Computed properties of FeSiAs (Pmn21)

This crystal was built from FeSbAs (Pmn21) by replacing Sb by Si.

How was it computed?
VASP relaxed the cell in PBE, with PBE PAW potentials (Si, Fe, As), a 500 eV cutoff, Gaussian smearing of 0.1 eV. A copy was also relaxed with the machine-learned potential PET-OMat-S.

Computing times, on virtual CPUs of a shared server
Method | k-points | One run
PBE (VASP) | 11×6×6 | 4.7 min on 1 CPU
PET-OMat-S | n/a | under 1 s on 1 CPU
One run is the wall time to compute the 6-atom cell from scratch, at fixed geometry with those k-points, plus any analysis of its bands, orbitals and charges, which differs between methods.

The density of states is a broadened average over interpolated bands, and can be 20% or more from the value at the Fermi level itself. Bulk FeSiAs was computed with parallel spins. At its relaxed geometry under PBE, the lower of two antiparallel starts ends within 15 meV per magnetic atom, so the true order is left open.

Where are the atoms?
data_FeSiAs
_symmetry_space_group_name_H-M 'Pmn21'
_symmetry_Int_Tables_number 31
_cell_length_a 2.7
_cell_length_b 5.544
_cell_length_c 5.827
_cell_angle_alpha 90
_cell_angle_beta 90
_cell_angle_gamma 90
loop_
_atom_site_label
_atom_site_fract_x
_atom_site_fract_y
_atom_site_fract_z
Fe1 0 0.7494 0.2931
As1 0 0.5807 0.6808
Si1 0 0.9439 0.9337

What does the calculation predict?
Property | Method and value
Formation energy (eV/atom) | PBE gives −0.135, PET-OMat-S gives −0.115
Spin moment per atom (μB) | PBE gives 0.21
Volume per atom (Å³) | PBE gives 14.54, PET-OMat-S gives 14.57
Bulk modulus (GPa) | PET-OMat-S gives 124
Density of states at E_F (states/eV per atom) | PBE gives 0.47

It has no band gap in PBE, and the states at the Fermi level are mainly Fe d.

What is known of its stability?
At 0 K, PET-OMat-S finds no imaginary vibration in a supercell of 24 atoms.